Relaxed structures: Sr3RhIn3Sn2

One point defect at a time was put into Sr3RhIn3Sn2: Sr vacancy; In vacancy; Sn vacancy. The perfect cell has 27 atoms. Its lattice was held, and the atoms relaxed.

Sr3RhIn3Sn2 (P31m), relaxed in r2SCAN:
{"group": "P31m", "cell": {"a": 7.776, "c": 4.752}, "sites": [["In", "3c", 0, 0.2265, 0.5], ["Rh", "1a", 0, 0, 0.9998], ["Sn", "2b", "1/3", "2/3", 0.5], ["Sr", "3c", 0, 0.5996, 0]]}

Sr3RhIn3Sn2 (P31m), relaxed in PBEsol:
{"group": "P31m", "cell": {"a": 7.695, "c": 4.684}, "sites": [["In", "3c", 0, 0.7725, 0.4999], ["Rh", "1a", 0, 0, 0.0001], ["Sn", "2b", "1/3", "2/3", 0.5001], ["Sr", "3c", 0, 0.4015, 0]]}

A neutral Sr vacancy in Sr3RhIn3Sn2 (P31m), 27-atom cell, relaxed in r2SCAN:
26
Lattice="7.7756 0 4.7521 -3.8878 6.7339 4.7521 -3.8878 -6.7339 4.7521" pbc="T T T"
In -0.914 -1.519 2.383
In 1.773 0.032 2.383
In -0.883 1.53 2.442
Sr 1.532 -2.653 4.738
Rh -3.846 6.661 4.721
Sr -2.389 -4.056 4.753
Sr -3.18 -0.029 4.758
Rh 0.001 -0.001 4.779
Sr 4.707 0.041 4.753
Sr 1.616 2.739 4.758
Sr -2.335 4.044 4.771
Sn -3.943 -2.276 7.092
In -0.871 1.508 7.112
Sn -3.897 2.248 7.13
Sn 3.942 2.277 7.092
Sn 0.002 4.499 7.13
Sn 0.054 -4.434 7.171
Sn 3.813 -2.263 7.171
In -0.887 -1.547 7.156
In 1.783 -0.005 7.156
Sr -3.126 0.013 9.5
Rh 0.012 -0.021 9.495
Sr 1.551 2.714 9.5
In -0.846 -1.55 11.836
In 1.766 -0.042 11.836
In -0.88 1.525 11.836

A neutral Sr vacancy in Sr3RhIn3Sn2 (P31m), 27-atom cell, relaxed in PBEsol:
26
Lattice="7.6951 0 4.6838 -3.8476 6.6642 4.6838 -3.8476 -6.6642 4.6838" pbc="T T T"
In -0.901 -1.515 2.358
In 1.763 0.023 2.358
In -0.874 1.513 2.363
Sr -2.329 -4.012 4.694
Sr 1.528 -2.646 4.684
Sr -3.127 -0.005 4.678
Rh 0.005 -0.009 4.707
Sr 4.639 0.011 4.694
Sr 1.568 2.706 4.678
Sr -2.31 4.001 4.688
Rh -3.813 6.605 4.661
Sn -3.914 -2.246 6.957
In -0.868 1.504 7.019
Sn -3.851 2.226 7.025
Sn 3.902 2.267 6.957
Sn -0.002 4.448 7.025
Sn 0.064 -4.386 7.103
Sn 3.766 -2.248 7.103
In -0.881 -1.531 7.059
In 1.767 -0.002 7.059
Sr -3.103 0.013 9.365
Rh 0.003 -0.005 9.355
Sr 1.54 2.693 9.365
In -0.845 -1.537 11.653
In 1.753 -0.037 11.653
In -0.871 1.508 11.699

A neutral In vacancy in Sr3RhIn3Sn2 (P31m), 27-atom cell, relaxed in r2SCAN:
26
Lattice="7.7756 0 4.7521 -3.8878 6.7339 4.7521 -3.8878 -6.7339 4.7521" pbc="T T T"
In -0.838 -1.45 2.369
In 1.674 0.001 2.369
Sr -2.345 4.063 4.646
Sr -2.99 0.068 4.715
Sr 1.436 2.623 4.715
Sr -2.39 -4.094 4.776
Sr 1.551 -2.687 4.838
Sr 4.741 0.023 4.776
Rh 0.091 -0.158 4.925
Sn -3.869 -2.195 7.083
Sn -3.854 2.315 7.133
Sn 3.835 2.253 7.083
Sn -0.078 4.495 7.133
Sn -0.038 -4.503 7.158
Sn 3.918 -2.218 7.158
In -0.936 -1.515 7.219
In 1.78 0.053 7.219
In -0.898 1.555 7.239
Sr 1.546 -2.679 9.518
Sr -3.191 0.013 9.513
Rh -0.006 0.011 9.513
Sr 1.584 2.77 9.513
In -0.954 -1.594 11.795
In 1.858 0.03 11.795
In -0.84 1.455 11.821
Rh 0.098 -0.17 14.065

A neutral In vacancy in Sr3RhIn3Sn2 (P31m), 27-atom cell, relaxed in PBEsol:
26
Lattice="7.6951 0 4.6838 -3.8476 6.6642 4.6838 -3.8476 -6.6642 4.6838" pbc="T T T"
In -0.842 -1.418 2.343
In 1.649 0.02 2.343
Sr -2.319 4.017 4.595
Sr -2.359 -4.05 4.704
Sr 4.687 0.017 4.704
Sr -2.969 0.066 4.655
Sr 1.427 2.605 4.655
Sr 1.539 -2.666 4.761
Rh 0.09 -0.156 4.835
Sn -3.839 -2.193 6.981
Sn 3.819 2.228 6.981
Sn -3.822 2.294 7.032
Sn -0.075 4.457 7.032
Sn -0.035 -4.458 7.055
Sn 3.878 -2.199 7.055
In -0.924 -1.515 7.109
In 1.774 0.043 7.109
In -0.885 1.534 7.127
Sr 1.534 -2.658 9.373
Sr -3.161 0.011 9.37
Rh -0.005 0.009 9.378
Sr 1.571 2.744 9.37
In -0.937 -1.574 11.622
In 1.832 0.024 11.622
In -0.845 1.464 11.657
Rh 0.093 -0.161 13.884

A neutral Sn vacancy in Sr3RhIn3Sn2 (P31m), 27-atom cell, relaxed in r2SCAN:
{"group": "R3", "cell": {"a": 13.468, "c": 14.256}, "sites": [["In", "9b", 0.1452, 0.4036, 0.8343], ["In", "9b", 0.1528, 0.4106, 0.5005], ["In", "9b", 0.153, 0.4122, 0.1652], ["Rh", "9b", 0.0012, 0.3338, 0.0004], ["Sn", "3a", 0, 0, 0.4922], ["Sn", "3a", 0, 0, 0.8406], ["Sn", "9b", 0.008, 0.6723, 0.5], ["Sr", "9b", 0.0657, 0.8652, 0.0075], ["Sr", "9b", 0.0673, 0.866, 0.3256], ["Sr", "9b", 0.0675, 0.8696, 0.6666]]}

A neutral Sn vacancy in Sr3RhIn3Sn2 (P31m), 27-atom cell, relaxed in PBEsol:
{"group": "R3", "cell": {"a": 13.328, "c": 14.051}, "sites": [["In", "9b", 0.1475, 0.4047, 0.1675], ["In", "9b", 0.1529, 0.4106, 0.8338], ["In", "9b", 0.1532, 0.412, 0.4988], ["Rh", "9b", 0.0008, 0.3335, 0.3336], ["Sn", "3a", 0, 0, 0.1731], ["Sn", "3a", 0, 0, 0.8262], ["Sn", "9b", 0.0075, 0.672, 0.8333], ["Sr", "9b", 0.065, 0.8658, 0.341], ["Sr", "9b", 0.0664, 0.8691, 0.9998], ["Sr", "9b", 0.0664, 0.8665, 0.6589]]}
